Relaxed structures: MoP

Biaxial strain was applied to MoP in the (0001) plane. Positive strain is tensile. The atoms and the rest of the lattice relaxed, so that the only stress is the imposed one.

MoP (P63/mmc), -2% biaxial strain in the (0001) plane, relaxed in r2SCAN (VASP):
{"group": "P6_3/mmc", "cell": {"a": 3.165, "c": 6.49}, "sites": [["Mo", "2a", 0, 0, 0], ["P", "2d", "1/3", "2/3", 0.75]]}

MoP (P63/mmc), -2% biaxial strain in the (0001) plane, relaxed in PBEsol (VASP):
{"group": "P6_3/mmc", "cell": {"a": 3.129, "c": 6.5}, "sites": [["Mo", "2a", 0, 0, 0], ["P", "2d", "1/3", "2/3", 0.75]]}

MoP (P63/mmc), -2% biaxial strain in the (0001) plane, relaxed in LDA (GPAW):
{"group": "P6_3/mmc", "cell": {"a": 3.114, "c": 6.459}, "sites": [["Mo", "2a", 0, 0, 0], ["P", "2d", "1/3", "2/3", 0.75]]}

MoP (P63/mmc), -1% biaxial strain in the (0001) plane, relaxed in r2SCAN (VASP):
{"group": "P6_3/mmc", "cell": {"a": 3.198, "c": 6.444}, "sites": [["Mo", "2a", 0, 0, 0], ["P", "2d", "1/3", "2/3", 0.75]]}

MoP (P63/mmc), -1% biaxial strain in the (0001) plane, relaxed in PBEsol (VASP):
{"group": "P6_3/mmc", "cell": {"a": 3.161, "c": 6.455}, "sites": [["Mo", "2a", 0, 0, 0], ["P", "2d", "1/3", "2/3", 0.75]]}

MoP (P63/mmc), -1% biaxial strain in the (0001) plane, relaxed in LDA (GPAW):
{"group": "P6_3/mmc", "cell": {"a": 3.145, "c": 6.413}, "sites": [["Mo", "2a", 0, 0, 0], ["P", "2d", "1/3", "2/3", 0.75]]}

MoP (P63/mmc), +1% biaxial strain in the (0001) plane, relaxed in r2SCAN (VASP):
{"group": "P6_3/mmc", "cell": {"a": 3.262, "c": 6.359}, "sites": [["Mo", "2a", 0, 0, 0], ["P", "2d", "1/3", "2/3", 0.75]]}

MoP (P63/mmc), +1% biaxial strain in the (0001) plane, relaxed in LDA (GPAW):
{"group": "P6_3/mmc", "cell": {"a": 3.209, "c": 6.32}, "sites": [["Mo", "2a", 0, 0, 0], ["P", "2d", "1/3", "2/3", 0.75]]}

MoP (P63/mmc), +2% biaxial strain in the (0001) plane, relaxed in r2SCAN (VASP):
{"group": "P6_3/mmc", "cell": {"a": 3.295, "c": 6.32}, "sites": [["Mo", "2a", 0, 0, 0], ["P", "2d", "1/3", "2/3", 0.75]]}

MoP (P63/mmc), +2% biaxial strain in the (0001) plane, relaxed in LDA (GPAW):
{"group": "P6_3/mmc", "cell": {"a": 3.241, "c": 6.278}, "sites": [["Mo", "2a", 0, 0, 0], ["P", "2d", "1/3", "2/3", 0.75]]}

MoP (P63/mmc), +2% biaxial strain in the (0001) plane, other dimensions held, relaxed in r2SCAN (VASP):
{"group": "P6_3/mmc", "cell": {"a": 3.295, "c": 6.399}, "sites": [["Mo", "2a", 0, 0, 0], ["P", "2d", "1/3", "2/3", 0.75]]}

MoP (P63/mmc), +2% biaxial strain in the (0001) plane, other dimensions held, relaxed in PBEsol (VASP):
{"group": "P6_3/mmc", "cell": {"a": 3.257, "c": 6.409}, "sites": [["Mo", "2a", 0, 0, 0], ["P", "2d", "1/3", "2/3", 0.75]]}

MoP (P63/mmc), +2% biaxial strain in the (0001) plane, other dimensions held, relaxed in LDA (GPAW):
{"group": "P6_3/mmc", "cell": {"a": 3.241, "c": 6.367}, "sites": [["Mo", "2a", 0, 0, 0], ["P", "2d", "1/3", "2/3", 0.75]]}
